Relaxed structures: NaSnP

In strained NaSnP, one P atom in 8 was replaced by Si, S or Ge. All runs used one cell of 24 atoms, in which the atoms and the lattice normal to the strained plane relaxed.

NaSnP (Cmc21), under +1% of biaxial strain in the (10-10) plane (on the ordered crystal's own axes), relaxed in PBE:
{"group": "Cmc2_1", "cell": {"a": 3.971, "b": 6.787, "c": 11.864}, "sites": [["Na", "4a", 0, 0.1682, 0.2756], ["P", "4a", 0, 0.1662, 0.6135], ["Sn", "4a", 0, 0.4994, 0.0017]]}

Si substituting for P in NaSnP (Cmc21), under +1% of biaxial strain in the (10-10) plane (on the ordered crystal's own axes), 1 in 8, spin-polarized, relaxed in PBE:
24
Lattice="-3.9706 0.0045 -6.8813 -3.9706 -0.0045 6.8813 3.9706 11.8644 -0.0078" pbc="T T T"
Si -1.985 7.191 -5.74
P -3.966 1.365 -4.591
Na 0.021 9.172 -4.583
Sn -1.985 0.032 -3.458
Sn -1.985 5.962 -3.425
Na -3.92 3.317 -2.267
P -3.967 7.247 -2.299
P -0.004 7.247 -2.299
Na 1.985 9.168 -1.172
P -1.985 1.302 -1.144
P -5.956 1.38 -1.139
Na -1.985 9.157 -1.148
Sn -7.922 0.034 0.007
Sn -3.99 0.034 0.007
Sn -3.95 5.965 -0.019
Sn -0.021 5.965 -0.019
Na -1.985 3.312 1.09
Na -5.956 3.354 1.145
P -1.985 7.245 1.138
P -3.976 1.36 2.29
Na -0.021 9.168 2.298
Sn -1.985 0.059 3.445
Sn -1.985 5.94 3.434
Na -4.022 3.313 4.615

S substituting for P in NaSnP (Cmc21), under +1% of biaxial strain in the (10-10) plane (on the ordered crystal's own axes), 1 in 8, spin-polarized, relaxed in PBE:
24
Lattice="-3.9706 0.0016 -6.7918 -3.9706 -0.0016 6.7918 3.9706 11.8644 -0.0027" pbc="T T T"
S -1.985 7.367 -5.674
Na -0.024 9.209 -4.553
P -3.964 1.345 -4.529
Sn -1.985 5.944 -3.313
P -3.966 7.311 -2.268
P -0.005 7.311 -2.268
Na -3.971 3.219 -2.25
P -5.956 1.332 -1.124
P -1.985 1.324 -1.133
Na -1.985 9.24 -1.136
Na 1.985 9.209 -1.126
Sn -3.971 0.007 0.001
Sn 0 0.007 0.001
Sn -3.883 5.945 -0.037
Sn -0.087 5.945 -0.037
Na -1.985 3.219 1.139
Na -5.956 3.279 1.139
P -1.985 7.312 1.136
Na 0.024 9.207 2.239
P -3.977 1.343 2.263
Sn -5.956 0.002 3.382
Sn -1.985 0.021 3.383
Sn -1.985 5.966 3.406
Na -3.97 3.217 4.542

Ge substituting for P in NaSnP (Cmc21), under +1% of biaxial strain in the (10-10) plane (on the ordered crystal's own axes), 1 in 8, spin-polarized, relaxed in PBE:
24
Lattice="-3.9706 0.0046 -6.843 -3.9706 -0.0046 6.843 3.9706 11.8644 -0.008" pbc="T T T"
Ge -1.985 7.307 -5.71
P -3.969 1.355 -4.564
Na 0.054 9.22 -4.552
Sn -1.985 5.923 -3.38
Na -3.922 3.29 -2.251
P -3.968 7.254 -2.288
P -0.002 7.254 -2.288
Na 1.985 9.224 -1.207
P -1.985 1.291 -1.134
P -5.956 1.39 -1.134
Na -1.985 9.164 -1.15
Sn -7.912 0.024 0
Sn -4 0.024 0
Sn -3.939 5.924 -0.02
Sn -0.032 5.924 -0.02
Na -5.956 3.332 1.146
Na -1.985 3.286 1.092
P -1.985 7.244 1.126
P -3.972 1.35 2.279
Na -0.054 9.215 2.291
Sn -5.956 0.026 3.402
Sn -1.985 0.046 3.435
Sn -1.985 5.931 3.417
Na -4.019 3.286 4.592
